Relaxed structures: Ag3Zn2Al6

In Ag3Zn2Al6, one Al atom in 24 (next to 9 Al and 3 Zn) was replaced by Ga or Sn. All runs used one cell of 44 atoms, in which the atoms and the lattice relaxed.

Ag3Zn2Al6 (R-3m), relaxed in r2SCAN:
{"group": "R-3m", "cell": {"a": 2.893, "c": 73.054}, "sites": [["Ag", "3a", 0, 0, 0], ["Ag", "6c", 0, 0, 0.2721], ["Al", "6c", 0, 0, 0.0919], ["Al", "6c", 0, 0, 0.1819], ["Al", "6c", 0, 0, 0.364], ["Zn", "6c", 0, 0, 0.4552]]}

Ag3Zn2Al6 (R-3m), relaxed in PBEsol:
{"group": "R-3m", "cell": {"a": 2.891, "c": 72.608}, "sites": [["Ag", "3a", 0, 0, 0], ["Ag", "6c", 0, 0, 0.2724], ["Al", "6c", 0, 0, 0.0914], ["Al", "6c", 0, 0, 0.1821], ["Al", "6c", 0, 0, 0.3638], ["Zn", "6c", 0, 0, 0.4548]]}

Ga substituting for Al (next to 9 Al and 3 Zn) in Ag3Zn2Al6 (R-3m), 1 in 24, relaxed in r2SCAN:
{"group": "R3m", "cell": {"a": 5.788, "c": 73.019}, "sites": [["Ag", "3a", 0, 0, 0], ["Ag", "3a", 0, 0, 0.2721], ["Ag", "3a", 0, 0, 0.728], ["Ag", "9b", 0.0001, 0.5, 0.272], ["Ag", "9b", 0.1667, 0.3334, 0.3333], ["Ag", "9b", 0.1668, 0.3336, 0.0612], ["Al", "3a", 0, 0, 0.0916], ["Al", "3a", 0, 0, 0.1818], ["Al", "3a", 0, 0, 0.364], ["Al", "3a", 0, 0, 0.636], ["Al", "3a", 0, 0, 0.9081], ["Al", "9b", 0, 0.5, 0.092], ["Al", "9b", 0.0001, 0.5001, 0.636], ["Al", "9b", 0.0001, 0.5001, 0.364], ["Al", "9b", 0.0002, 0.5001, 0.8181], ["Al", "9b", 0.0003, 0.5001, 0.9081], ["Al", "9b", 0.0022, 0.5011, 0.182], ["Ga", "3a", 0, 0, 0.8184], ["Zn", "3a", 0, 0, 0.4553], ["Zn", "3a", 0, 0, 0.5449], ["Zn", "9b", 0.0003, 0.5002, 0.5448], ["Zn", "9b", 0.1689, 0.3379, 0.7885]]}

Ga substituting for Al (next to 9 Al and 3 Zn) in Ag3Zn2Al6 (R-3m), 1 in 24, relaxed in PBEsol:
{"group": "R3m", "cell": {"a": 5.788, "c": 72.525}, "sites": [["Ag", "3a", 0, 0, 0.2723], ["Ag", "3a", 0, 0, 0.7276], ["Ag", "3a", 0, 0, 0], ["Ag", "9b", 0, 0.5, 0], ["Ag", "9b", 0.0002, 0.5001, 0.2724], ["Ag", "9b", 0.1667, 0.3334, 0.061], ["Al", "3a", 0, 0, 0.0914], ["Al", "3a", 0, 0, 0.3638], ["Al", "3a", 0, 0, 0.6362], ["Al", "3a", 0, 0, 0.818], ["Al", "3a", 0, 0, 0.9088], ["Al", "9b", 0, 0.5, 0.9085], ["Al", "9b", 0.1667, 0.3334, 0.6972], ["Al", "9b", 0.1667, 0.3334, 0.9695], ["Al", "9b", 0.1667, 0.3335, 0.5154], ["Al", "9b", 0.1668, 0.3335, 0.4248], ["Al", "9b", 0.1675, 0.3351, 0.1511], ["Ga", "3a", 0, 0, 0.1819], ["Zn", "3a", 0, 0, 0.4547], ["Zn", "3a", 0, 0, 0.5451], ["Zn", "9b", 0.0037, 0.5019, 0.5452], ["Zn", "9b", 0.1667, 0.3334, 0.7882]]}

Sn substituting for Al (next to 9 Al and 3 Zn) in Ag3Zn2Al6 (R-3m), 1 in 24, relaxed in r2SCAN:
{"group": "R3m", "cell": {"a": 5.825, "c": 73.154}, "sites": [["Ag", "3a", 0, 0, 0.2276], ["Ag", "3a", 0, 0, 0.5001], ["Ag", "3a", 0, 0, 0.7723], ["Ag", "9b", 0, 0.5, 0.5001], ["Ag", "9b", 0.0011, 0.5005, 0.7726], ["Ag", "9b", 0.1667, 0.3334, 0.5611], ["Al", "3a", 0, 0, 0.1364], ["Al", "3a", 0, 0, 0.3178], ["Al", "3a", 0, 0, 0.4098], ["Al", "3a", 0, 0, 0.5916], ["Al", "3a", 0, 0, 0.8639], ["Al", "9b", 0.0001, 0.5001, 0.4084], ["Al", "9b", 0.0006, 0.5003, 0.6817], ["Al", "9b", 0.1668, 0.3335, 0.1973], ["Al", "9b", 0.1669, 0.3338, 0.4696], ["Al", "9b", 0.167, 0.334, 0.9247], ["Al", "9b", 0.1707, 0.3413, 0.65], ["Sn", "3a", 0, 0, 0.6826], ["Zn", "3a", 0, 0, 0.0448], ["Zn", "3a", 0, 0, 0.9539], ["Zn", "9b", 0.0017, 0.5009, 0.9545], ["Zn", "9b", 0.0233, 0.5117, 0.0463]]}

Sn substituting for Al (next to 9 Al and 3 Zn) in Ag3Zn2Al6 (R-3m), 1 in 24, relaxed in PBEsol:
{"group": "R3m", "cell": {"a": 5.831, "c": 72.496}, "sites": [["Ag", "3a", 0, 0, 0.2274], ["Ag", "3a", 0, 0, 0.4999], ["Ag", "3a", 0, 0, 0.7726], ["Ag", "9b", 0.0001, 0.5, 0.7726], ["Ag", "9b", 0.1667, 0.3334, 0.8332], ["Ag", "9b", 0.1673, 0.3346, 0.5605], ["Al", "3a", 0, 0, 0.1362], ["Al", "3a", 0, 0, 0.4089], ["Al", "3a", 0, 0, 0.5898], ["Al", "3a", 0, 0, 0.6824], ["Al", "3a", 0, 0, 0.8635], ["Al", "9b", 0.0002, 0.5001, 0.1362], ["Al", "9b", 0.0003, 0.5001, 0.8636], ["Al", "9b", 0.0007, 0.5003, 0.409], ["Al", "9b", 0.0076, 0.5038, 0.6835], ["Al", "9b", 0.1668, 0.3336, 0.9245], ["Al", "9b", 0.167, 0.3341, 0.6514], ["Sn", "3a", 0, 0, 0.3172], ["Zn", "3a", 0, 0, 0.0464], ["Zn", "3a", 0, 0, 0.9548], ["Zn", "9b", 0.1675, 0.335, 0.3792], ["Zn", "9b", 0.1781, 0.3562, 0.2868]]}
